Relaxed structures: Mg2Cd2Se3Te

One point defect at a time was put into Mg2Cd2Se3Te: Cd vacancy (next to 4 Se); Te-on-Cd antisite (next to 1 Se and 3 Te); Cu interstitial. The perfect cell has 32 atoms. Its lattice was held, and the atoms relaxed.

Mg2Cd2Se3Te (R3m), relaxed in r2SCAN:
{"group": "R3m", "cell": {"a": 4.352, "c": 42.632}, "sites": [["Cd", "3a", 0, 0, 0.2487], ["Cd", "3a", 0, 0, 0.7549], ["Mg", "3a", 0, 0, 0.5008], ["Mg", "3a", 0, 0, 0.9951], ["Se", "3a", 0, 0, 0.3112], ["Se", "3a", 0, 0, 0.5613], ["Se", "3a", 0, 0, 0.8171], ["Te", "3a", 0, 0, 0.0607]]}

Mg2Cd2Se3Te (R3m), relaxed in PBEsol:
{"group": "R3m", "cell": {"a": 4.334, "c": 42.262}, "sites": [["Cd", "3a", 0, 0, 0.2487], ["Cd", "3a", 0, 0, 0.7548], ["Mg", "3a", 0, 0, 0.5007], ["Mg", "3a", 0, 0, 0.995], ["Se", "3a", 0, 0, 0.3112], ["Se", "3a", 0, 0, 0.5616], ["Se", "3a", 0, 0, 0.817], ["Te", "3a", 0, 0, 0.061]]}

A neutral Cd vacancy (next to 4 Se) in Mg2Cd2Se3Te (R3m), 32-atom cell, spin-polarized, relaxed in r2SCAN:
{"group": "R3m", "cell": {"a": 8.705, "c": 42.632}, "sites": [["Cd", "3a", 0, 0, 0.2436], ["Cd", "9b", 0.0015, 0.5007, 0.2441], ["Cd", "9b", 0.0073, 0.5036, 0.7526], ["Mg", "3a", 0, 0, 0.007], ["Mg", "3a", 0, 0, 0.4977], ["Mg", "9b", 0.0006, 0.5003, 0.4969], ["Mg", "9b", 0.1693, 0.3385, 0.3415], ["Se", "3a", 0, 0, 0.1823], ["Se", "3a", 0, 0, 0.4377], ["Se", "3a", 0, 0, 0.6891], ["Se", "9b", 0.0002, 0.5001, 0.1826], ["Se", "9b", 0.0094, 0.5047, 0.4371], ["Se", "9b", 0.1667, 0.3334, 0.0224], ["Te", "3a", 0, 0, 0.9396], ["Te", "9b", 0.0009, 0.5005, 0.9401]]}

A neutral Cd vacancy (next to 4 Se) in Mg2Cd2Se3Te (R3m), 32-atom cell, spin-polarized, relaxed in PBEsol:
{"group": "R3m", "cell": {"a": 8.667, "c": 42.262}, "sites": [["Cd", "3a", 0, 0, 0.2437], ["Cd", "9b", 0.0017, 0.5008, 0.244], ["Cd", "9b", 0.0119, 0.5059, 0.7533], ["Mg", "3a", 0, 0, 0.0072], ["Mg", "3a", 0, 0, 0.4974], ["Mg", "9b", 0.0003, 0.5002, 0.4963], ["Mg", "9b", 0.1695, 0.339, 0.342], ["Se", "3a", 0, 0, 0.1823], ["Se", "3a", 0, 0, 0.4368], ["Se", "3a", 0, 0, 0.6906], ["Se", "9b", 0, 0.5, 0.6894], ["Se", "9b", 0, 0.5, 0.1826], ["Se", "9b", 0.0165, 0.5082, 0.4361], ["Te", "3a", 0, 0, 0.9393], ["Te", "9b", 0.0006, 0.5003, 0.94]]}

A neutral Te-on-Cd antisite (next to 1 Se and 3 Te) in Mg2Cd2Se3Te (R3m), 32-atom cell, relaxed in r2SCAN:
32
Lattice="4.3524 7.5385 0 4.3524 -7.5385 0 0 -5.0257 -14.2106" pbc="T T T"
Te 2.159 -1.632 -11.847
Te 4.443 -5.181 -11.612
Te 6.514 -1.203 -11.645
Te 4.223 2.348 -11.62
Cd 4.552 -7.811 -10.522
Cd 4.122 -0.28 -10.52
Cd 6.517 -3.655 -10.403
Te 2.155 -4.655 -9.98
Se 4.384 -7.536 -7.876
Se 4.299 0.002 -7.875
Se 6.521 -3.723 -7.767
Se 2.169 -3.686 -7.261
Mg 2.165 -6.287 -7.246
Mg 6.518 -6.273 -7.08
Mg 4.386 -2.415 -6.959
Mg 8.656 -2.415 -6.959
Se 6.516 1.253 -4.597
Se 2.164 1.321 -4.511
Se 4.375 -2.424 -4.393
Se 4.307 5.115 -4.393
Cd 4.29 -4.989 -3.684
Cd 4.389 2.549 -3.684
Cd 2.165 -1.179 -3.606
Cd 6.517 -1.139 -3.507
Se 4.342 -4.884 -1.018
Se 4.331 2.654 -1.017
Se 2.16 -1.144 -0.921
Se 6.511 -1.028 -0.858
Mg 6.512 -3.569 -0.288
Mg 4.389 -7.35 -0.249
Mg 2.16 -3.689 -0.241
Mg 4.282 0.19 -0.246

A neutral Te-on-Cd antisite (next to 1 Se and 3 Te) in Mg2Cd2Se3Te (R3m), 32-atom cell, relaxed in PBEsol:
32
Lattice="4.3336 7.506 0 4.3336 -7.506 0 0 -5.004 -14.0873" pbc="T T T"
Te 2.137 -1.716 -11.745
Te 4.428 -5.15 -11.474
Te 6.483 -1.169 -11.531
Te 4.174 2.318 -11.501
Cd 4.558 -7.777 -10.467
Cd 4.068 -0.302 -10.461
Cd 6.496 -3.617 -10.321
Te 2.128 -4.643 -9.85
Se 4.384 -7.513 -7.842
Se 4.273 -0.011 -7.841
Se 6.508 -3.708 -7.706
Mg 2.162 -6.297 -7.223
Se 2.176 -3.693 -7.166
Mg 6.497 -6.249 -7.026
Mg 4.387 -2.404 -6.904
Mg 8.63 -2.403 -6.904
Se 6.489 1.239 -4.568
Se 2.157 1.319 -4.459
Se 4.356 -2.413 -4.339
Se 4.295 5.094 -4.338
Cd 4.266 -4.972 -3.664
Cd 4.379 2.535 -3.661
Cd 2.16 -1.168 -3.57
Cd 6.49 -1.132 -3.465
Se 4.324 -4.843 -1.021
Se 4.302 2.664 -1.018
Se 2.146 -1.13 -0.909
Se 6.474 -0.993 -0.834
Mg 6.479 -3.524 -0.284
Mg 4.372 -7.293 -0.234
Mg 2.147 -3.667 -0.24
Mg 4.246 0.216 -0.224

A neutral Cu interstitial in Mg2Cd2Se3Te (R3m), 32-atom cell, relaxed in r2SCAN:
33
Lattice="4.3524 7.5385 0 4.3524 -7.5385 0 0 -5.0257 -14.2106" pbc="T T T"
Cu 4.252 -2.531 -12.501
Te 4.292 -5.075 -11.585
Te 2.06 -1.266 -11.58
Te 6.475 -1.294 -11.585
Te 4.3 2.467 -11.601
Cd 2.091 -3.807 -10.384
Cd 6.502 -3.83 -10.378
Cd 4.277 -0.022 -10.384
Cd 4.251 -7.556 -10.18
Se 2.115 -3.809 -7.747
Se 6.47 -3.812 -7.743
Se 4.29 -0.041 -7.747
Se 4.29 -7.578 -7.556
Mg 4.292 -2.554 -7.009
Mg 2.132 1.224 -6.972
Mg 6.449 1.226 -6.972
Mg 4.292 4.966 -6.972
Se 4.292 -2.554 -4.442
Se 2.113 1.215 -4.413
Se 6.462 1.218 -4.413
Se 4.291 4.987 -4.413
Cd 4.289 -5.064 -3.576
Cd 2.119 -1.3 -3.574
Cd 6.464 -1.297 -3.576
Cd 4.286 2.475 -3.586
Se 4.288 -5.068 -0.896
Se 2.113 -1.296 -0.895
Se 6.467 -1.294 -0.896
Se 4.286 2.475 -0.86
Mg 6.443 -3.796 -0.183
Mg 4.29 -0.061 -0.187
Mg 8.642 -0.04 -0.196
Mg 6.484 3.74 -0.187

A neutral Cu interstitial in Mg2Cd2Se3Te (R3m), 32-atom cell, relaxed in PBEsol:
33
Lattice="4.3336 7.506 0 4.3336 -7.506 0 0 -5.004 -14.0873" pbc="T T T"
Cu 4.081 -2.432 -12.217
Te 4.329 -5.012 -11.483
Te 6.44 -1.357 -11.483
Te 1.884 -1.164 -11.466
Te 4.378 2.401 -11.507
Cd 6.582 -3.876 -10.294
Cd 2.124 -3.711 -10.35
Cd 4.21 -0.098 -10.35
Cd 4.05 -7.418 -10.036
Se 2.125 -3.79 -7.73
Se 6.469 -3.811 -7.688
Se 4.279 -0.059 -7.73
Se 4.266 -7.543 -7.455
Mg 4.292 -2.554 -6.973
Mg 2.148 1.206 -6.92
Mg 6.402 1.232 -6.922
Mg 4.298 4.929 -6.92
Se 4.292 -2.554 -4.409
Se 2.123 1.202 -4.361
Se 6.411 1.227 -4.361
Se 4.288 4.953 -4.361
Cd 4.274 -5.057 -3.573
Cd 2.131 -1.306 -3.558
Cd 6.451 -1.287 -3.573
Cd 4.257 2.471 -3.486
Se 4.282 -5.058 -0.914
Se 2.124 -1.302 -0.901
Se 6.455 -1.293 -0.914
Se 4.269 2.464 -0.777
Mg 6.408 -3.775 -0.178
Mg 4.29 -0.074 -0.196
Mg 8.62 -0.049 -0.213
Mg 6.477 3.714 -0.196
